Relaxed structures from a DFT study of interstitial P in AlN (P63mc)

They can include metastable forms and reference structures, such as a clean host or a free molecule. Learned potentials proposed many of the starting structures, and made any amorphous part.

A periodic cell (Al32N32P, charge -3), relaxed in r2SCAN:
65
Lattice="7.7677 2.6908 -4.9791 -1.5535 8.0724 -4.9791 7.7677 2.6908 4.9791" pbc="T T T"
N 8.031 9.824 -8.009
P 5.08 9.656 -7.862
Al 6.777 8.675 -7.221
N 10.861 11.611 -5.689
N 4.714 6.261 -5.553
N 7.851 6.252 -5.558
N 9.411 8.957 -5.558
N 3.092 8.967 -5.549
N 6.403 8.889 -5.392
Al 4.725 9.858 -5.129
Al 3.167 7.179 -4.994
Al 9.394 7.164 -4.987
Al 12.285 12.668 -4.995
Al 7.77 4.465 -4.932
Al 0.006 7.138 -4.911
Al 6.268 7.099 -4.901
Al 7.885 9.902 -4.9
Al 10.919 9.917 -4.933
Al 4.676 4.359 -4.823
N 1.66 4.453 -3.072
N 10.862 4.523 -3.112
N 9.338 7.196 -3.099
N 12.413 7.21 -3.113
N 3.2 7.256 -3.112
N 4.683 9.883 -3.149
N 7.791 4.534 -3.049
N 6.294 7.211 -3.032
N 14.176 9.706 -3.029
N 7.803 9.824 -3.032
N 10.87 9.87 -3.05
N 4.671 4.844 -2.914
Al 3.312 3.498 -2.594
Al 3.103 9.02 -2.562
Al 9.353 3.568 -2.463
Al 6.109 3.707 -2.518
Al 1.788 6.251 -2.481
Al 7.814 6.301 -2.455
Al 10.883 6.304 -2.508
Al 6.234 8.988 -2.509
Al 9.352 8.963 -2.455
Al 12.487 8.996 -2.466
Al 10.743 11.743 -2.523
Al 4.724 6.502 -2.371
N 10.838 6.329 -0.665
N 14.042 6.358 -0.709
N 3.167 3.584 -0.62
N 6.235 3.646 -0.569
N 9.389 3.596 -0.57
N 7.807 6.295 -0.565
N 6.241 8.982 -0.63
N 9.352 8.973 -0.566
N 1.525 0.849 -0.483
N 4.713 6.37 -0.487
Al 3.105 1.796 -0.028
Al 4.684 4.531 -0.028
Al 7.82 4.476 -0.013
Al 9.363 7.183 0.008
Al 6.275 7.231 0.068
Al 11.013 4.577 0.157
N 12.445 5.395 1.187
N 7.768 4.408 1.868
N 10.587 4.342 2.072
Al 6.192 3.611 2.418
Al 7.934 6.133 2.499
Al 9.18 3.464 2.613

A periodic cell (Al32N32P, charge -1), relaxed in r2SCAN:
65
Lattice="7.7677 2.6908 -4.9791 -1.5535 8.0724 -4.9791 7.7677 2.6908 4.9791" pbc="T T T"
N 7.845 9.808 -8.024
N 4.624 9.77 -7.947
Al 3.09 8.93 -7.41
Al 6.236 8.981 -7.429
N 7.763 6.287 -5.64
Al 7.624 4.403 -5.506
N 4.686 6.272 -5.511
N 3.082 8.936 -5.533
N 6.259 8.963 -5.55
N 9.355 8.95 -5.525
N 10.939 11.666 -5.505
Al 6.246 7.161 -4.952
Al 4.662 9.8 -5.005
Al 4.799 4.456 -4.91
Al 9.292 7.142 -4.923
Al 0.019 7.21 -4.948
Al 3.133 7.17 -4.911
Al 7.803 9.827 -4.912
Al 10.9 9.883 -4.935
Al 12.478 12.706 -4.9
N 6.879 3.996 -3.96
N 4.713 9.814 -3.164
N 12.36 7.249 -3.147
N 1.562 4.48 -3.044
N 4.529 4.497 -2.966
N 11.033 4.49 -3.023
N 3.126 7.187 -3.018
N 6.205 7.251 -3.042
N 9.378 7.285 -3.023
N 7.795 9.847 -3.033
N 10.893 9.877 -3.043
N 13.956 9.89 -3.042
P 7.959 4.571 -2.825
Al 4.68 6.285 -2.453
Al 6.021 3.486 -2.403
Al 3.047 3.567 -2.419
Al 1.616 6.226 -2.436
Al 10.909 6.299 -2.433
Al 3.233 8.991 -2.421
Al 6.207 9.036 -2.446
Al 9.378 9.029 -2.43
Al 12.431 8.972 -2.444
Al 9.672 3.422 -2.319
Al 7.789 6.634 -2.311
N 13.766 6.155 -1.008
N 1.563 0.893 -0.656
N 4.681 6.31 -0.573
N 6.13 3.547 -0.475
N 9.444 3.547 -0.451
N 3.061 3.563 -0.537
N 10.899 6.3 -0.533
N 6.224 9.024 -0.541
N 9.349 8.996 -0.54
N 7.781 6.406 -0.447
Al 7.775 4.494 -0.173
Al 4.59 4.519 -0.011
Al 3.087 1.78 0.051
Al 10.96 4.516 0.061
Al 6.184 7.237 0.069
Al 9.381 7.213 0.068
N 7.779 4.495 1.86
N 10.907 4.494 1.941
Al 6.14 3.567 2.19
Al 9.351 3.585 2.42
Al 7.756 6.311 2.416

A periodic cell (Al32N32P, charge +1), relaxed in r2SCAN:
65
Lattice="7.7677 2.6908 -4.9791 -1.5535 8.0724 -4.9791 7.7677 2.6908 4.9791" pbc="T T T"
P 6.634 10.533 -8.323
N 4.885 9.901 -8.026
Al 3.143 8.968 -7.429
Al 6.197 8.585 -7.272
N 7.772 6.275 -5.561
N 3.134 8.987 -5.554
N 9.305 8.996 -5.574
N 4.651 6.282 -5.54
N 6.222 8.936 -5.485
N 10.896 11.687 -5.546
Al 4.653 4.491 -4.959
Al 7.795 4.454 -4.958
Al 3.102 7.187 -4.966
Al 9.31 7.181 -4.975
Al 4.657 9.891 -4.952
Al 7.771 9.898 -4.962
Al 10.879 9.889 -4.986
Al 12.49 12.582 -5.049
Al 6.217 7.114 -4.909
N -0.085 6.524 -3.322
N 1.593 4.404 -3.054
N 4.639 4.508 -3.059
N 3.044 7.189 -3.068
N 6.138 7.234 -3.065
N 9.319 7.225 -3.079
N 12.403 7.15 -3.066
N 13.927 9.661 -3.066
N 4.603 9.899 -3.076
N 7.774 9.878 -3.064
N 10.912 9.903 -3.084
N 10.819 4.511 -3.046
N 7.645 4.784 -3.043
Al 6.157 9.007 -2.554
Al 1.563 6.188 -2.484
Al 4.62 6.311 -2.472
Al 10.866 6.319 -2.477
Al 12.376 8.892 -2.452
Al 3.062 8.984 -2.468
Al 9.358 9.002 -2.519
Al 3.133 3.575 -2.444
Al 6.193 3.771 -2.393
Al 7.711 6.487 -2.434
Al 9.213 4.034 -2.258
N 1.623 0.902 -0.651
N 6.172 8.908 -0.701
N 3.107 3.592 -0.557
N 4.641 6.275 -0.585
N 10.873 6.289 -0.584
N 13.967 6.305 -0.579
N 9.375 8.959 -0.643
N 6.216 3.618 -0.543
N 9.327 3.666 -0.461
N 7.768 6.321 -0.547
Al 7.763 9.784 -0.241
Al 3.105 1.797 0.015
Al 4.636 4.5 0.033
Al 10.929 4.526 0.05
Al 6.191 7.174 0.02
Al 9.333 7.191 0.033
Al 7.742 4.538 0.085
N 7.774 4.455 1.943
N 10.969 4.498 1.92
Al 6.197 3.601 2.512
Al 9.369 3.61 2.46
Al 7.792 6.221 2.514

A periodic cell (Al32N32P, charge +5), relaxed in r2SCAN:
65
Lattice="7.7677 2.6908 -4.9791 -1.5535 8.0724 -4.9791 7.7677 2.6908 4.9791" pbc="T T T"
N 4.664 9.873 -8.073
N 7.75 9.824 -8.006
Al 6.185 8.931 -7.447
N 4.657 6.262 -5.566
N 3.11 8.921 -5.606
N 6.206 8.879 -5.558
N 9.297 8.972 -5.595
N 10.882 11.694 -5.607
N 7.796 5.991 -5.31
Al 9.344 7.23 -5.11
Al 4.695 4.522 -4.965
Al 3.102 7.157 -4.988
Al 4.653 9.797 -4.993
Al 10.85 9.878 -4.995
Al 12.447 12.573 -4.979
Al 6.181 7.102 -4.918
Al -0.059 7.181 -4.93
Al 7.73 9.704 -4.942
Al 8.911 5.129 -3.871
N 1.591 4.48 -3.074
N 4.681 4.476 -3.087
N 10.699 4.492 -3.125
N 9.237 7.023 -3.119
N 3.069 7.172 -3.098
N 12.379 7.186 -3.104
N 4.606 9.836 -3.112
N 7.729 9.794 -3.072
N 10.838 9.837 -3.104
N 13.914 9.862 -3.08
N 6.174 7.181 -3.017
Al 6.164 3.549 -2.462
Al 3.126 3.581 -2.499
N 7.845 4.521 -2.504
Al 1.557 6.257 -2.509
Al 4.612 6.273 -2.491
Al 10.896 6.302 -2.461
Al 3.077 8.942 -2.524
Al 6.15 8.98 -2.474
Al 9.301 8.968 -2.494
Al 12.391 8.966 -2.478
Al 10.892 11.622 -2.517
Al 9.42 3.379 -2.209
Al 7.639 6.457 -2.214
P -0.027 1.775 -0.967
N 14.093 6.35 -0.682
N 3.077 3.563 -0.595
N 4.614 6.271 -0.607
N 10.914 6.298 -0.598
N 6.194 8.999 -0.592
N 9.277 9 -0.604
N 6.156 3.536 -0.526
Al 7.726 4.463 -0.547
N 1.328 1.061 -0.334
N 9.344 3.544 -0.284
N 7.747 6.322 -0.291
Al 3.187 1.769 -0.146
Al 4.621 4.497 -0.009
Al 10.982 4.549 0.028
Al 6.054 7.248 0.025
Al 9.423 7.253 0.021
Al 9.359 3.54 1.832
Al 7.748 6.321 1.821
N 10.909 4.492 1.912
Al 6.086 3.522 2.322
N 7.78 4.482 2.322

A periodic cell (Al32N32P, charge -2, atomic moments summing to 0.6 μB), relaxed in r2SCAN:
65
Lattice="7.7677 2.6908 -4.9791 -1.5535 8.0724 -4.9791 7.7677 2.6908 4.9791" pbc="T T T"
N 7.976 9.831 -8.015
P 4.947 9.736 -7.923
Al 6.689 8.725 -7.263
N 10.877 11.595 -5.701
N 7.847 6.259 -5.551
N 9.402 8.955 -5.551
N 4.718 6.258 -5.549
N 3.084 8.958 -5.529
N 6.366 8.911 -5.433
Al 4.709 9.867 -5.111
Al 12.362 12.624 -5.13
Al 3.165 7.16 -4.981
Al 9.393 7.164 -4.975
Al 7.783 4.471 -4.938
Al 0.017 7.142 -4.928
Al 6.268 7.112 -4.916
Al 7.874 9.896 -4.915
Al 10.919 9.903 -4.94
Al 4.729 4.368 -4.837
N 1.651 4.458 -3.058
N 10.865 4.525 -3.093
N 3.174 7.237 -3.107
N 9.355 7.186 -3.076
N 12.413 7.21 -3.092
N 4.682 9.884 -3.142
N 7.798 4.545 -3.047
N 6.284 7.204 -3.043
N 14.142 9.748 -3.037
N 7.804 9.836 -3.043
N 10.864 9.859 -3.049
N 4.655 4.807 -2.943
Al 3.289 3.512 -2.552
Al 3.101 9.005 -2.573
Al 0.142 3.48 -2.472
Al 9.352 3.576 -2.459
Al 6.148 3.788 -2.459
Al 1.744 6.252 -2.473
Al 7.821 6.313 -2.455
Al 10.897 6.295 -2.464
Al 6.241 8.984 -2.529
Al 9.345 8.952 -2.456
Al 12.478 8.995 -2.459
Al 10.694 11.67 -2.466
Al 4.705 6.479 -2.388
N 14.064 6.352 -0.72
N 6.254 8.976 -0.651
N 3.169 3.581 -0.604
N 9.393 3.593 -0.569
N 7.817 6.297 -0.566
N 10.888 6.3 -0.59
N 9.357 8.961 -0.567
N 1.539 0.856 -0.499
N 6.238 3.658 -0.546
N 4.713 6.355 -0.501
Al 3.102 1.799 0
Al 4.677 4.531 0.001
Al 7.835 4.488 0.001
Al 9.375 7.174 0.028
Al 11.034 4.526 0.141
Al 6.275 7.222 0.05
N 12.605 5.301 1.222
N 7.772 4.44 1.874
N 10.612 4.373 2.036
Al 6.203 3.62 2.408
Al 9.192 3.492 2.593

A periodic cell (Al32N32P, atomic moments summing to 0.6 μB), relaxed in r2SCAN:
65
Lattice="7.7677 2.6908 -4.9791 -1.5535 8.0724 -4.9791 7.7677 2.6908 4.9791" pbc="T T T"
P 7.025 10.646 -8.267
N 4.567 9.795 -8.007
Al 6.076 8.765 -7.393
Al 3.052 8.926 -7.412
N 7.766 6.266 -5.554
N 9.296 8.989 -5.57
N 10.883 11.678 -5.552
N 4.643 6.277 -5.542
N 3.096 8.96 -5.524
N 6.205 8.956 -5.541
Al 6.211 7.148 -4.96
Al 3.09 7.172 -4.957
Al 9.305 7.172 -4.975
Al 4.64 9.879 -4.972
Al 7.749 9.905 -4.987
Al 10.871 9.885 -4.985
Al 7.802 4.439 -4.942
Al 4.665 4.489 -4.945
Al 12.47 12.568 -4.938
N 0.013 6.459 -3.348
N 4.666 4.482 -3.053
N 3.065 7.176 -3.059
N 6.147 7.229 -3.092
N 9.312 7.2 -3.077
N 12.437 7.189 -3.075
N 13.911 9.738 -3.055
N 4.617 9.898 -3.09
N 7.747 9.871 -3.073
N 10.865 9.859 -3.088
N 1.611 4.374 -3.048
N 10.914 4.602 -3.042
N 7.683 4.731 -3.018
Al -0.003 3.568 -2.463
Al 6.232 3.59 -2.462
Al 1.601 6.155 -2.472
Al 4.645 6.283 -2.477
Al 10.909 6.376 -2.479
Al 12.378 8.929 -2.459
Al 3.088 8.988 -2.465
Al 6.144 8.997 -2.542
Al 9.326 8.98 -2.531
Al 3.149 3.553 -2.44
Al 7.696 6.451 -2.448
Al 9.342 4.165 -2.19
N 1.62 0.917 -0.683
N 6.152 8.922 -0.684
N 9.367 8.946 -0.658
N 3.112 3.599 -0.554
N 6.218 3.599 -0.572
N 4.644 6.278 -0.588
N 7.756 6.324 -0.551
N 10.875 6.295 -0.583
N 13.973 6.286 -0.558
N 9.334 3.699 -0.413
Al 7.753 9.781 -0.254
Al 3.101 1.804 0.028
Al 4.659 4.496 0.013
Al 6.185 7.187 0.031
Al 9.324 7.187 0.042
Al 7.715 4.536 0.077
Al 10.944 4.531 0.084
N 7.734 4.481 1.938
N 10.905 4.484 1.936
Al 9.321 3.62 2.433
Al 6.195 3.593 2.527

A periodic cell (Al32N32P, charge +2, atomic moments summing to 0.6 μB), relaxed in r2SCAN:
65
Lattice="7.7677 2.6908 -4.9791 -1.5535 8.0724 -4.9791 7.7677 2.6908 4.9791" pbc="T T T"
N 4.614 9.794 -8.236
N 7.775 9.857 -8.068
Al 6.168 9.013 -7.469
N 4.653 6.292 -5.581
N 7.789 6.365 -5.568
N 3.143 8.983 -5.585
N 9.313 8.977 -5.579
N 10.773 11.611 -5.596
N 6.184 8.908 -5.505
Al 7.867 4.552 -5.222
Al 12.393 12.44 -5.126
Al 3.102 7.176 -4.993
Al 9.345 7.193 -4.965
Al 7.754 9.774 -4.953
Al 10.859 9.841 -4.968
Al 6.21 7.121 -4.94
Al 4.638 9.71 -4.773
Al 6.268 3.596 -3.336
N 7.89 4.59 -3.34
N 4.657 4.484 -3.152
N 1.571 4.494 -3.091
N 10.926 4.503 -3.106
N 6.221 7.142 -3.056
N 3.119 7.158 -3.095
N 9.334 7.191 -3.076
N 7.769 9.867 -3.084
N 10.872 9.864 -3.082
N 13.983 9.893 -3.075
N 12.427 7.188 -3.014
N 4.66 9.81 -2.914
Al 9.372 3.61 -2.76
Al 3.129 3.592 -2.508
Al 4.67 6.25 -2.488
Al 1.568 6.281 -2.498
Al 7.789 6.273 -2.507
Al 10.864 6.286 -2.501
Al 3.076 8.915 -2.475
Al 6.254 8.92 -2.468
Al 9.338 8.969 -2.49
Al 12.432 9.001 -2.486
Al 10.885 11.662 -2.529
Al 0.009 3.719 -2.42
P 7.366 3.263 -1.308
N 1.639 0.864 -0.581
N 3.144 3.599 -0.6
N 9.041 3.584 -0.637
N 4.666 6.261 -0.58
N 7.766 6.302 -0.568
N 10.823 6.257 -0.616
N 6.241 8.948 -0.605
N 9.331 8.976 -0.602
N 13.97 6.273 -0.474
Al 12.331 7.214 -0.081
Al 3.163 1.811 -0.026
N 6.323 3.56 -0.046
Al 10.858 4.504 -0.015
Al 6.202 7.191 0.011
Al 9.32 7.214 -0.004
Al 7.777 9.835 -0.009
Al 4.644 4.506 0.068
Al 7.806 4.74 0.375
N 10.854 4.479 1.864
N 7.804 4.538 2.179
Al 6.194 3.571 2.527
Al 9.385 3.55 2.537

A periodic cell (Al32N32P, charge +4, atomic moments summing to 0.7 μB), relaxed in r2SCAN:
65
Lattice="7.7677 2.6908 -4.9791 -1.5535 8.0724 -4.9791 7.7677 2.6908 4.9791" pbc="T T T"
N 4.652 9.899 -7.99
N 7.669 10.108 -7.836
Al 3.091 8.97 -7.395
Al 6.137 8.964 -7.339
Al 7.712 4.581 -5.835
N 4.657 6.307 -5.56
N 7.764 6.369 -5.629
N 3.054 8.982 -5.514
N 6.19 8.973 -5.467
N 9.303 9.007 -5.541
N 10.899 11.691 -5.525
Al 6.195 7.148 -4.954
Al 9.315 7.18 -4.976
Al 10.891 9.901 -4.964
Al 4.67 4.538 -4.945
Al 3.107 7.19 -4.95
Al 7.755 9.764 -4.881
Al 4.609 9.867 -4.945
Al 12.455 12.581 -4.949
P 8.373 3.07 -3.859
N 1.564 4.575 -3.084
N 6.222 7.114 -3.074
N 9.315 7.141 -3.087
N 3.099 7.205 -3.053
N 12.397 7.226 -3.067
N 4.634 9.863 -3.08
N 10.896 9.906 -3.079
N 13.966 9.953 -3.093
N 4.668 4.496 -3.044
N 7.895 4.315 -2.859
N 10.895 4.518 -2.934
N 7.775 9.852 -2.88
Al -0.003 3.788 -2.542
Al 1.568 6.342 -2.477
Al 4.643 6.275 -2.462
Al 7.781 6.28 -2.481
Al 6.103 8.891 -2.548
Al 9.463 8.899 -2.538
Al 12.438 9.008 -2.474
Al 3.099 3.645 -2.431
Al 6.123 3.584 -2.356
Al 10.888 6.328 -2.437
Al 3.128 8.971 -2.435
Al 9.533 3.742 -1.974
Al 7.805 9.809 -0.86
N 6.193 8.971 -0.65
N 4.649 6.298 -0.577
N 7.767 6.28 -0.565
N 13.951 6.29 -0.62
N 9.378 8.96 -0.645
N 3.078 3.58 -0.545
N 6.179 3.608 -0.485
N 10.885 6.319 -0.549
N 1.447 0.861 -0.253
N 9.331 3.62 -0.145
Al 4.603 4.528 0.033
Al 6.191 7.209 -0.009
Al 9.331 7.208 0.008
Al 3.124 1.833 0.134
Al 7.644 4.563 0.103
Al 11.047 4.611 0.124
Al 9.363 3.639 1.871
N 10.92 4.551 1.983
N 7.739 4.542 2.108
Al 6.082 3.542 2.452

A periodic cell (Al32N32P, charge -4, atomic moments summing to 0.4 μB), relaxed in r2SCAN:
65
Lattice="7.7677 2.6908 -4.9791 -1.5535 8.0724 -4.9791 7.7677 2.6908 4.9791" pbc="T T T"
N 8.03 9.907 -8.066
P 5.134 9.623 -7.835
Al 6.883 8.612 -7.199
N 10.872 11.613 -5.682
N 7.836 6.223 -5.509
N 4.705 6.258 -5.546
N 3.088 8.964 -5.537
N 9.429 8.983 -5.509
N 6.371 8.908 -5.349
Al 4.72 9.861 -5.117
Al 3.151 7.17 -4.975
Al 9.369 7.178 -4.995
Al 12.303 12.659 -4.972
Al 7.771 4.453 -4.925
Al 6.262 7.109 -4.898
Al 0.008 7.154 -4.931
Al 7.874 9.903 -4.899
Al 10.93 9.923 -4.926
Al 4.687 4.351 -4.82
N 1.742 4.406 -3.135
N 10.867 4.534 -3.117
N 3.155 7.225 -3.093
N 9.331 7.2 -3.099
N 12.407 7.203 -3.117
N 14.103 9.663 -3.087
N 4.665 9.893 -3.136
N 7.79 4.528 -3.042
N 6.274 7.211 -3.026
N 7.791 9.84 -3.026
N 10.874 9.871 -3.042
N 4.7 4.83 -2.919
Al 3.333 3.486 -2.605
Al 3.091 9.004 -2.557
Al 0.159 3.562 -2.456
Al 9.355 3.583 -2.467
Al 6.124 3.679 -2.516
Al 1.681 6.198 -2.456
Al 7.802 6.3 -2.467
Al 10.882 6.304 -2.519
Al 6.22 8.994 -2.52
Al 9.345 8.975 -2.468
Al 12.475 8.988 -2.466
Al 10.775 11.738 -2.518
Al 4.696 6.49 -2.381
N 10.862 6.315 -0.681
N 14.046 6.349 -0.703
N 3.156 3.589 -0.625
N 9.386 3.604 -0.567
N 6.235 3.651 -0.557
N 7.81 6.3 -0.584
N 6.236 8.986 -0.637
N 9.35 8.968 -0.584
N 1.525 0.864 -0.509
N 4.7 6.363 -0.509
Al 3.098 1.799 -0.031
Al 4.678 4.534 -0.03
Al 7.82 4.495 0.005
Al 6.262 7.224 0.048
Al 9.381 7.172 -0.018
Al 11.028 4.572 0.158
N 12.482 5.378 1.199
N 7.772 4.463 1.887
N 10.618 4.321 2.06
Al 6.2 3.628 2.423
Al 9.18 3.494 2.598

A periodic cell (Al32N32P, charge +2, atomic moments summing to 0.6 μB), relaxed in r2SCAN:
65
Lattice="7.7677 2.6908 -4.9791 -1.5535 8.0724 -4.9791 7.7677 2.6908 4.9791" pbc="T T T"
N 4.659 9.867 -8.051
N 7.732 9.914 -8.109
Al 6.209 8.981 -7.48
Al 9.068 7.351 -6.009
N 7.578 6.245 -5.827
N 9.311 9.107 -5.721
N 4.652 6.265 -5.561
N 3.13 8.964 -5.575
N 6.228 8.971 -5.578
N 10.906 11.659 -5.542
Al 7.81 4.525 -4.972
Al 3.142 7.182 -4.997
Al 6.189 7.181 -4.999
Al 4.674 9.863 -4.97
Al 7.767 9.879 -4.988
Al 10.874 9.859 -4.985
Al 12.451 12.567 -4.964
Al 4.733 4.501 -4.916
P 9.551 6.247 -4.214
N 3.183 7.213 -3.119
N 6.269 7.155 -3.083
N 7.818 9.825 -3.09
N 10.873 9.842 -3.083
N 4.702 9.859 -3.077
N 13.912 9.903 -3.14
N 4.682 4.491 -3.031
N 7.749 4.49 -3.024
N 10.944 4.471 -3.007
N 12.48 7.161 -3.03
N 1.533 4.52 -2.94
N 9.478 7.096 -2.794
Al 3.173 3.547 -2.563
Al 1.575 6.49 -2.647
Al 6.215 3.563 -2.463
Al 9.323 3.6 -2.466
Al 4.686 6.281 -2.483
Al 3.196 8.961 -2.45
Al 6.247 8.96 -2.51
Al 12.427 8.968 -2.474
Al 10.903 11.638 -2.49
Al 9.358 8.99 -2.442
Al 7.707 6.23 -2.344
Al 11.093 6.21 -2.241
N 1.568 0.878 -0.611
N 6.202 3.577 -0.577
N 9.339 3.597 -0.582
N 4.654 6.274 -0.596
N 14.021 6.283 -0.562
N 6.214 8.972 -0.625
N 3.096 3.629 -0.527
N 7.767 6.278 -0.472
N 9.33 8.961 -0.535
N 10.924 6.266 -0.408
Al 3.132 1.687 0.027
Al 7.774 4.43 -0.01
Al 4.712 4.519 0.05
Al 6.168 7.214 -0.018
Al 9.34 7.179 0.049
Al 7.737 9.867 -0.031
Al 10.9 4.437 0.051
N 7.795 4.412 1.855
N 10.891 4.458 1.939
Al 7.609 6.187 2.269
Al 6.273 3.558 2.521
Al 9.341 3.554 2.487

A periodic cell (Al32N32P, charge +1), relaxed in r2SCAN:
65
Lattice="7.7677 2.6908 -4.9791 -1.5535 8.0724 -4.9791 7.7677 2.6908 4.9791" pbc="T T T"
Al 8.303 11.346 -8.432
N 4.672 9.879 -8.038
Al 6.228 8.976 -7.457
N 3.201 8.918 -5.627
N 6.228 8.992 -5.552
N 9.271 9.005 -5.556
N 4.67 6.275 -5.527
N 7.758 6.284 -5.502
N 10.815 11.683 -5.545
Al 3.122 7.157 -4.974
Al 9.298 7.197 -4.95
Al 10.841 9.873 -4.977
Al 4.653 4.499 -4.934
Al 7.717 4.507 -4.923
Al 6.202 7.191 -4.945
Al 4.672 9.871 -4.935
Al 7.733 9.865 -4.905
Al 12.399 12.569 -4.945
N 0.041 6.929 -3.262
N 1.536 4.441 -3.05
N 3.083 7.178 -3.06
N 6.193 7.194 -3.054
N 9.3 7.189 -3.078
N 10.88 9.855 -3.095
N 4.639 4.496 -3.046
N 7.615 4.541 -2.971
N 12.378 7.171 -3.006
N 4.715 9.887 -3.045
N 7.774 9.874 -2.986
N 13.94 9.862 -3.013
Al 3.094 3.625 -2.486
Al 1.563 6.211 -2.468
Al 10.8 6.186 -2.451
Al 4.657 6.28 -2.458
Al 3.187 8.981 -2.48
Al 6.199 8.959 -2.479
Al 9.36 8.953 -2.502
Al 10.929 11.614 -2.499
Al -0.031 3.615 -2.409
Al 6.13 3.571 -2.402
Al 7.746 6.353 -2.396
Al 12.405 8.952 -2.439
P 9.063 4.355 -1.843
N 3.08 3.671 -0.625
N 4.618 6.284 -0.563
N 6.122 8.934 -0.605
N 9.373 8.914 -0.627
N 6.153 3.604 -0.502
N 7.682 6.322 -0.471
N 10.889 6.27 -0.509
N 13.969 6.279 -0.518
N 1.603 0.849 -0.382
N 9.151 3.668 -0.27
Al 3.297 1.898 -0.217
Al 7.743 9.638 -0.157
Al 9.311 7.149 0.041
Al 4.597 4.51 0.079
Al 10.88 4.524 0.142
Al 6.125 7.188 0.077
Al 7.583 4.569 0.245
N 3.443 1.861 1.604
N 10.881 4.472 2.036
N 7.721 4.494 2.095
Al 6.151 3.582 2.576
Al 9.302 3.586 2.576

A periodic cell (Al32N32P, charge +1), relaxed in r2SCAN:
65
Lattice="7.7677 2.6908 -4.9791 -1.5535 8.0724 -4.9791 7.7677 2.6908 4.9791" pbc="T T T"
N 7.736 9.938 -8.06
N 4.683 9.915 -8.049
Al 6.215 9.006 -7.457
Al 3.154 9.025 -7.436
N 7.602 6.191 -5.814
N 9.301 9.051 -5.735
N 4.666 6.3 -5.558
N 6.232 8.984 -5.56
N 10.905 11.636 -5.553
N 3.137 9 -5.548
Al 4.75 4.525 -4.96
Al 7.778 4.519 -5
Al 6.24 7.184 -5.003
Al 4.683 9.897 -4.97
Al 7.783 9.88 -4.994
Al 12.441 12.557 -4.966
Al -0.041 7.242 -4.946
Al 3.173 7.235 -4.942
Al 10.874 9.817 -4.947
P 9.899 7.523 -4.074
N 4.742 4.541 -3.098
N 10.918 4.542 -3.058
N 7.81 4.559 -3.084
N 3.175 7.217 -3.08
N 6.282 7.192 -3.087
N 4.699 9.867 -3.075
N 7.826 9.87 -3.066
N 13.918 9.931 -3.129
N 1.539 4.484 -2.973
N 12.507 7.172 -3.004
N 10.885 9.932 -3.003
Al 3.244 3.553 -2.666
Al 1.568 6.412 -2.646
Al 6.258 3.626 -2.48
Al 9.346 3.643 -2.486
Al 4.704 6.307 -2.482
N 9.401 7.247 -2.513
Al 3.161 8.98 -2.468
Al 6.253 8.984 -2.499
Al 12.431 8.996 -2.465
Al 7.754 6.287 -2.387
Al 11.062 6.228 -2.261
Al 9.354 9.169 -2.252
Al 1.424 4.377 -0.997
N 3.198 3.528 -0.791
N 1.572 0.938 -0.591
N 6.214 3.611 -0.588
N 9.344 3.606 -0.599
N 4.677 6.293 -0.599
N 14.017 6.262 -0.576
N 6.236 8.996 -0.606
N 7.761 6.286 -0.482
N 10.941 6.263 -0.408
N 9.33 9.05 -0.399
Al 3.136 1.82 -0.011
Al 10.911 4.425 0.028
Al 4.632 4.511 0.017
Al 7.775 4.455 -0.019
Al 6.182 7.22 -0.016
Al 9.34 7.197 -0.002
N 7.796 4.42 1.843
N 10.905 4.449 1.89
Al 7.606 6.199 2.269
Al 6.282 3.561 2.515
Al 9.348 3.607 2.488

A periodic cell (Al32N32P, atomic moments summing to 0.6 μB), relaxed in r2SCAN:
65
Lattice="7.7677 2.6908 -4.9791 -1.5535 8.0724 -4.9791 7.7677 2.6908 4.9791" pbc="T T T"
N 4.693 9.837 -8.053
N 7.679 9.829 -8.064
Al 6.163 8.922 -7.446
N 4.714 6.223 -5.699
Al 3.04 7.191 -5.705
N 3.057 9.059 -5.738
N 7.76 6.232 -5.575
N 6.153 8.933 -5.546
N 9.162 8.88 -5.353
N 10.852 11.809 -5.352
Al 10.806 9.883 -5.232
Al 7.761 4.465 -4.951
Al 6.211 7.136 -4.978
Al 4.588 9.811 -4.967
Al 9.292 7.095 -4.932
Al 7.658 9.875 -4.924
Al 12.462 12.589 -4.931
P 3.436 6.963 -3.538
N 4.749 4.33 -3.061
N 10.842 4.544 -3.083
N 6.373 7.144 -3.064
N 9.345 7.127 -3.076
N 12.436 7.13 -3.09
N 14.005 9.85 -3.092
N 7.668 9.897 -3.067
N 1.535 4.518 -3.044
N 7.783 4.453 -3.05
N 4.603 9.831 -3.043
N 10.848 9.858 -2.995
Al 9.216 8.931 -2.655
Al 10.834 11.736 -2.655
Al 12.467 8.925 -2.599
Al 9.347 3.548 -2.49
Al 3.104 3.604 -2.471
Al 10.872 6.311 -2.468
Al 6.179 8.93 -2.469
Al 6.283 3.491 -2.443
Al 5.022 6.049 -2.394
Al 7.866 6.234 -2.446
Al 1.289 6.21 -2.272
Al 3.015 9.198 -2.272
N 2.619 7.434 -2.182
N 9.199 8.933 -0.759
N 1.541 0.882 -0.556
N 3.09 3.593 -0.589
N 6.222 3.551 -0.555
N 9.311 3.572 -0.592
N 4.698 6.233 -0.551
N 7.784 6.255 -0.557
N 10.855 6.315 -0.568
N 13.997 6.274 -0.593
N 6.18 8.947 -0.587
Al 3.1 1.792 -0.013
Al 4.654 4.433 0.016
Al 7.762 4.465 0.016
Al 6.236 7.172 0.013
Al 9.312 7.232 0.012
Al 12.44 7.163 0.002
Al 7.745 9.839 -0.014
Al 10.793 4.541 0.057
N 7.752 4.469 1.905
N 10.776 4.521 1.914
Al 6.223 3.576 2.497
Al 9.283 3.585 2.53
Al 7.761 6.241 2.494
